Relaxed structures: PbTiO3

Films of PbTiO3 with (010) faces were cut to different thicknesses. Each has the bulk's composition, and bare surfaces. Indices refer to the conventional cell of the ordered crystal (C2/m). The in-plane lattice was held at the bulk's, and all atoms relaxed.

PbTiO3 (C2/m), relaxed in r2SCAN:
{"group": "C2/m", "cell": {"a": 10.128, "b": 3.821, "c": 7.306, "beta": 98.77}, "sites": [["O", "4i", 0.0561, 0.5, 0.1665], ["O", "4i", 0.1666, 0, 0.9632], ["O", "4i", 0.1702, 0.5, 0.6746], ["Pb", "4i", 0.1115, 0, 0.3528], ["Ti", "4i", 0.1365, 0.5, 0.9118]]}

PbTiO3 (C2/m), relaxed in r2SCAN+rVV10:
{"group": "C2/m", "cell": {"a": 10.092, "b": 3.823, "c": 7.17, "beta": 98.98}, "sites": [["O", "4i", 0.0573, 0.5, 0.1681], ["O", "4i", 0.1663, 0, 0.9621], ["O", "4i", 0.1682, 0.5, 0.6681], ["Pb", "4i", 0.1122, 0, 0.3584], ["Ti", "4i", 0.1358, 0.5, 0.9116]]}

The (010) surface of PbTiO3 (C2/m), 3.8 Å film, relaxed in r2SCAN:
20
Lattice="7.3054 -0.0046 0 -1.5378 10.0094 0 0 0 14.9053" pbc="T T F"
Pb 4.126 2.915 6.001
Pb 1.641 7.09 6.001
O 6.744 2.136 6.248
O -0.977 7.869 6.248
O 5.456 4.436 6.847
O 0.312 5.569 6.847
O 2.012 3.336 7.078
Ti 0.171 3.71 7.089
Ti 5.596 6.294 7.089
O 3.756 6.669 7.078
Ti 6.365 1.29 7.816
O 4.525 1.664 7.827
O 1.243 8.34 7.827
Ti -0.598 8.715 7.816
O 1.081 0.564 8.058
O 4.687 9.441 8.058
O -0.208 2.864 8.657
O 5.976 7.141 8.657
Pb 2.41 2.085 8.904
Pb 3.358 7.92 8.904

The (010) surface of PbTiO3 (C2/m), 3.8 Å film, relaxed in PBEsol:
20
Lattice="7.1122 0 0 -1.4909 10.0534 0 0 0 14.9053" pbc="T T F"
Pb 4.012 2.883 5.986
Pb 1.609 7.17 5.986
O 6.574 2.137 6.253
O -0.953 7.917 6.253
O 5.307 4.448 6.818
O 0.314 5.605 6.818
O 1.977 3.371 7.058
Ti 0.139 3.734 7.077
Ti 5.482 6.319 7.077
O 3.644 6.682 7.058
Ti 6.227 1.292 7.828
O 4.389 1.655 7.847
O 1.232 8.398 7.847
Ti -0.606 8.761 7.828
O 1.06 0.579 8.087
O 4.562 9.475 8.087
O -0.207 2.89 8.652
O 5.828 7.163 8.652
Pb 2.355 2.144 8.92
Pb 3.267 7.91 8.92

The (010) surface of PbTiO3 (C2/m), 3.8 Å film, relaxed in r2SCAN+rVV10:
20
Lattice="7.1698 -0.0262 0 -1.539 9.9735 0 0 0 14.9053" pbc="T T F"
Pb 4.013 2.846 5.972
Pb 1.617 7.101 5.972
O 6.626 2.085 6.252
O -0.995 7.862 6.252
O 5.329 4.383 6.815
O 0.302 5.565 6.815
O 1.992 3.336 7.081
Ti 0.15 3.704 7.077
Ti 5.481 6.243 7.077
O 3.639 6.612 7.081
Ti 6.251 1.256 7.828
O 4.409 1.625 7.824
O 1.222 8.322 7.824
Ti -0.62 8.691 7.828
O 1.071 0.578 8.09
O 4.559 9.369 8.09
O -0.225 2.875 8.653
O 5.856 7.072 8.653
Pb 2.387 2.115 8.933
Pb 3.244 7.832 8.933

The (010) surface of PbTiO3 (C2/m), 3.8 Å film, relaxed in HSE06:
20
Lattice="7.5101 0.0347 0 -1.5271 9.9652 0 0 0 14.9053" pbc="T T F"
Pb 4.353 2.934 6.039
Pb 1.63 7.066 6.039
O 6.908 2.162 6.261
O -0.925 7.838 6.261
O 5.651 4.483 6.831
O 0.331 5.516 6.831
O 2.02 3.288 7.031
O 3.963 6.712 7.031
Ti 0.213 3.678 7.068
Ti 5.77 6.322 7.068
Ti 6.534 1.34 7.837
Ti -0.551 8.66 7.837
O 4.727 1.73 7.874
O 1.256 8.27 7.874
O 1.095 0.534 8.075
O 4.888 9.466 8.075
O -0.162 2.855 8.644
O 6.145 7.145 8.644
Pb 2.393 2.083 8.866
Pb 3.59 7.917 8.866

The (010) surface of PbTiO3 (C2/m), 5.7 Å film, relaxed in r2SCAN:
30
Lattice="7.3054 -0.0046 0 -1.5378 10.0094 0 0 0 16.8105" pbc="T T F"
Pb 4.772 3.918 6.28
Pb 0.996 6.087 6.28
O 1.089 0.605 6.415
O 4.679 9.4 6.415
O -0.36 3.251 6.534
O 6.127 6.753 6.534
Ti 6.456 1.196 6.63
O 4.692 1.729 6.591
O 1.075 8.275 6.591
Ti -0.689 8.809 6.63
Pb 2.639 1.263 8.405
O 6.776 1.489 8.405
O 1.848 3.288 8.405
Ti 0.092 3.576 8.405
O 5.361 4.473 8.405
O 0.407 5.532 8.405
Ti 5.675 6.429 8.405
O 3.92 6.717 8.405
O -1.008 8.516 8.405
Pb 3.129 8.742 8.405
Ti 6.456 1.196 10.181
O 4.692 1.729 10.219
O 1.075 8.275 10.219
Ti -0.689 8.809 10.181
O -0.36 3.251 10.277
O 6.127 6.753 10.277
O 1.089 0.605 10.396
O 4.679 9.4 10.396
Pb 4.772 3.918 10.531
Pb 0.996 6.087 10.531

The (010) surface of PbTiO3 (C2/m), 5.7 Å film, relaxed in PBEsol:
30
Lattice="7.1122 0 0 -1.4909 10.0534 0 0 0 16.8105" pbc="T T F"
Pb 4.595 3.922 6.317
Pb 1.026 6.132 6.317
O 1.084 0.588 6.37
O 4.538 9.466 6.37
O -0.333 3.237 6.535
O 5.954 6.817 6.535
Ti 6.31 1.202 6.638
Ti -0.688 8.851 6.638
O 4.516 1.742 6.685
O 1.105 8.312 6.685
Pb 2.678 1.306 8.405
O 6.672 1.483 8.405
O 1.876 3.354 8.405
Ti 0.109 3.577 8.405
O 5.222 4.501 8.405
O 0.4 5.552 8.405
Ti 5.512 6.477 8.405
O 3.745 6.699 8.405
O -1.051 8.57 8.405
Pb 2.944 8.747 8.405
O 4.516 1.742 10.125
O 1.105 8.312 10.125
Ti 6.31 1.202 10.173
Ti -0.688 8.851 10.173
O -0.333 3.237 10.275
O 5.954 6.817 10.275
O 1.084 0.588 10.441
O 4.538 9.466 10.441
Pb 4.595 3.922 10.493
Pb 1.026 6.132 10.493

The (010) surface of PbTiO3 (C2/m), 5.7 Å film, relaxed in r2SCAN+rVV10:
30
Lattice="7.1698 -0.0262 0 -1.539 9.9735 0 0 0 16.8105" pbc="T T F"
Pb 4.619 3.885 6.3
Pb 1.012 6.062 6.3
O 1.084 0.603 6.382
O 4.547 9.344 6.382
O -0.359 3.238 6.536
O 5.99 6.709 6.536
Ti 6.338 1.17 6.628
O 4.557 1.703 6.639
O 1.074 8.244 6.639
Ti -0.707 8.777 6.628
Pb 2.635 1.264 8.405
O 6.681 1.445 8.405
O 1.864 3.311 8.405
Ti 0.096 3.56 8.405
O 5.239 4.426 8.405
O 0.392 5.521 8.405
Ti 5.535 6.387 8.405
O 3.767 6.636 8.405
O -1.051 8.502 8.405
Pb 2.996 8.683 8.405
Ti 6.338 1.17 10.182
O 4.557 1.703 10.172
O 1.074 8.244 10.172
Ti -0.707 8.777 10.182
O -0.359 3.238 10.274
O 5.99 6.709 10.274
O 1.084 0.603 10.429
O 4.547 9.344 10.429
Pb 4.619 3.885 10.51
Pb 1.012 6.062 10.51

The (010) surface of PbTiO3 (C2/m), 7.6 Å film, relaxed in r2SCAN:
40
Lattice="7.3054 -0.0046 0 -1.5378 10.0094 0 0 0 18.7157" pbc="T T F"
Pb 4.672 3.79 6.19
Pb 1.095 6.215 6.19
O -0.418 3.127 6.422
O 6.186 6.878 6.422
O 1.06 0.625 6.528
O 4.707 9.38 6.528
O 4.619 1.637 6.687
O 1.148 8.368 6.687
Ti 6.485 1.251 6.821
Ti -0.717 8.753 6.821
Pb 2.616 1.25 8.096
O 1.855 3.309 8.061
O 3.913 6.696 8.061
Pb 3.151 8.755 8.096
Ti 0.121 3.706 8.234
O 5.377 4.452 8.2
O 0.39 5.553 8.2
Ti 5.646 6.299 8.234
O 6.714 1.569 8.565
O -0.947 8.436 8.565
O -0.178 3.431 10.15
O 5.946 6.574 10.15
O 1.159 0.548 10.516
Ti 6.415 1.294 10.482
Ti -0.648 8.711 10.482
O 4.608 9.457 10.516
Pb 3.92 3.75 10.62
Pb 1.848 6.254 10.62
O 4.682 1.691 10.655
O 1.086 8.314 10.655
Ti 0.052 3.749 11.895
Ti 5.716 6.256 11.895
O 1.917 3.364 12.029
O 3.85 6.641 12.029
O 5.476 4.376 12.188
O 0.291 5.629 12.188
O 6.954 1.873 12.294
O -1.187 8.131 12.294
Pb 1.864 1.21 12.526
Pb 3.903 8.795 12.526

The (010) surface of PbTiO3 (C2/m), 7.6 Å film, relaxed in PBEsol:
40
Lattice="7.1122 0 0 -1.4909 10.0534 0 0 0 18.7157" pbc="T T F"
Pb 4.415 3.772 6.264
Pb 1.207 6.281 6.264
O -0.43 3.127 6.431
O 6.051 6.926 6.431
O 1.05 0.623 6.518
O 4.571 9.431 6.518
O 4.444 1.613 6.724
O 1.178 8.44 6.724
Ti 6.321 1.265 6.831
Ti -0.7 8.789 6.831
O 1.861 3.34 8.031
O 3.76 6.713 8.031
Pb 2.538 1.234 8.148
Pb 3.083 8.82 8.148
Ti 0.113 3.716 8.219
O 5.22 4.485 8.214
O 0.401 5.568 8.214
Ti 5.508 6.337 8.219
O 6.557 1.587 8.576
O -0.936 8.467 8.576
O -0.19 3.44 10.14
O 5.812 6.614 10.14
O 1.146 0.541 10.502
Ti 6.254 1.311 10.497
Ti -0.633 8.743 10.497
O 4.475 9.512 10.502
Pb 3.829 3.793 10.567
Pb 1.792 6.26 10.567
O 4.506 1.686 10.685
O 1.116 8.367 10.685
Ti 0.046 3.762 11.885
Ti 5.576 6.291 11.885
O 1.923 3.413 11.991
O 3.698 6.64 11.991
O 5.316 4.404 12.198
O 0.305 5.649 12.198
O 6.797 1.9 12.285
O -1.175 8.154 12.285
Pb 1.952 1.254 12.452
Pb 3.669 8.799 12.452

The (010) surface of PbTiO3 (C2/m), 7.6 Å film, relaxed in r2SCAN+rVV10:
40
Lattice="7.1698 -0.0262 0 -1.539 9.9735 0 0 0 18.7157" pbc="T T F"
Pb 4.498 3.766 6.228
Pb 1.133 6.181 6.228
O -0.423 3.131 6.427
O 6.054 6.816 6.427
O 1.057 0.626 6.516
O 4.574 9.322 6.516
O 4.495 1.609 6.697
O 1.136 8.338 6.697
Ti 6.36 1.231 6.808
Ti -0.729 8.716 6.808
Pb 2.565 1.228 8.141
O 1.855 3.315 8.06
O 3.775 6.632 8.06
Pb 3.066 8.719 8.141
Ti 0.109 3.687 8.237
O 5.251 4.406 8.221
O 0.379 5.541 8.221
Ti 5.522 6.26 8.237
O 6.595 1.547 8.558
O -0.964 8.4 8.558
O -0.195 3.413 10.158
O 5.826 6.534 10.158
O 1.149 0.555 10.495
Ti 6.291 1.273 10.479
Ti -0.661 8.674 10.479
O 4.482 9.393 10.495
Pb 3.836 3.733 10.575
Pb 1.795 6.215 10.575
O 4.545 1.645 10.655
O 1.086 8.302 10.655
Ti 0.04 3.73 11.908
Ti 5.59 6.218 11.908
O 1.906 3.352 12.019
O 3.725 6.595 12.019
O 5.343 4.335 12.2
O 0.288 5.612 12.2
O 6.824 1.83 12.289
O -1.193 8.118 12.289
Pb 1.902 1.195 12.488
Pb 3.729 8.753 12.488

The (010) surface of PbTiO3 (C2/m), 7.6 Å film, relaxed in HSE06:
40
Lattice="7.5101 0.0347 0 -1.5271 9.9652 0 0 0 18.7157" pbc="T T F"
Pb 4.938 3.822 6.163
Pb 1.045 6.178 6.163
O -0.401 3.113 6.429
O 6.384 6.887 6.429
O 1.059 0.62 6.545
O 4.924 9.38 6.545
O 4.839 1.673 6.644
O 1.144 8.327 6.644
Ti 6.674 1.29 6.827
Ti -0.692 8.71 6.827
Pb 2.666 1.264 8.015
Pb 3.317 8.736 8.015
O 1.84 3.27 8.079
O 4.143 6.73 8.079
Ti 0.131 3.688 8.248
O 5.582 4.478 8.198
O 0.401 5.522 8.198
Ti 5.852 6.311 8.248
O 6.891 1.609 8.561
O -0.908 8.391 8.561
O -0.144 3.408 10.155
O 6.127 6.592 10.155
O 1.165 0.539 10.518
Ti 6.615 1.329 10.467
Ti -0.632 8.671 10.467
O 4.818 9.461 10.518
O 4.906 1.748 10.637
O 1.076 8.252 10.637
Pb 4.081 3.753 10.701
Pb 1.902 6.246 10.701
Ti 0.072 3.728 11.889
Ti 5.911 6.272 11.889
O 1.907 3.344 12.072
O 4.075 6.656 12.072
O 5.688 4.397 12.17
O 0.295 5.603 12.17
O 7.147 1.904 12.287
O -1.164 8.096 12.287
Pb 1.808 1.195 12.553
Pb 4.175 8.805 12.553
